Relaxed structures: Zn4TeSe3

In Zn4TeSe3, one Te atom in 4 was replaced by P or S. All runs used one cell of 32 atoms, in which the atoms and the lattice relaxed.

P substituting for Te in Zn4TeSe3 (P-43m), 1 in 4, relaxed in r2SCAN (VASP):
{"group": "I-43m", "cell": {"a": 11.464}, "sites": [["P", "2a", 0, 0, 0], ["Se", "24g", 0.0003, 0.2473, 0.2473], ["Te", "6b", 0, 0, 0.5], ["Zn", "8c", 0.1156, 0.1156, 0.1156], ["Zn", "24g", 0.1293, 0.3684, 0.3684]]}

P substituting for Te in Zn4TeSe3 (P-43m), 1 in 4, relaxed in PBE (Quantum ESPRESSO):
{"group": "I-43m", "cell": {"a": 11.591}, "sites": [["P", "2a", 0, 0, 0], ["Se", "24g", 0.0007, 0.2474, 0.2474], ["Te", "6b", 0, 0, 0.5], ["Zn", "8c", 0.1154, 0.1154, 0.1154], ["Zn", "24g", 0.1301, 0.3686, 0.3686]]}

S substituting for Te in Zn4TeSe3 (P-43m), 1 in 4, relaxed in r2SCAN (VASP):
{"group": "I-43m", "cell": {"a": 11.463}, "sites": [["S", "2a", 0, 0, 0], ["Se", "24g", 0.0001, 0.2465, 0.7535], ["Te", "6b", 0, 0, 0.5], ["Zn", "8c", 0.1185, 0.1185, 0.1185], ["Zn", "24g", 0.1288, 0.3685, 0.3685]]}

S substituting for Te in Zn4TeSe3 (P-43m), 1 in 4, relaxed in PBE (Quantum ESPRESSO):
{"group": "I-43m", "cell": {"a": 11.595}, "sites": [["S", "2a", 0, 0, 0], ["Se", "24g", 0.0001, 0.2466, 0.2466], ["Te", "6b", 0, 0, 0.5], ["Zn", "8c", 0.1186, 0.1186, 0.1186], ["Zn", "24g", 0.1293, 0.3687, 0.3687]]}
